Relaxed structures: Nb2CN

One point defect at a time was put into Nb2CN: C-on-N antisite; Nb vacancy. The perfect cell has 36 atoms. Its lattice was held, and the atoms relaxed.

A neutral C-on-N antisite in Nb2CN (P-3m1), 36-atom cell, relaxed in PBEsol (VASP):
{"group": "R-3m", "cell": {"a": 9.041, "c": 16.284}, "sites": [["C", "3a", 0, 0, 0], ["C", "3b", 0, 0, 0.5], ["C", "6c", 0, 0, 0.1664], ["C", "18g", 0, 0.3323, 0.5], ["N", "6c", 0, 0, 0.333], ["N", "18f", 0, 0.335, 0], ["Nb", "18h", 0.1105, 0.5553, 0.5829], ["Nb", "18h", 0.1109, 0.2219, 0.5816], ["Nb", "18h", 0.1109, 0.2219, 0.2477]]}
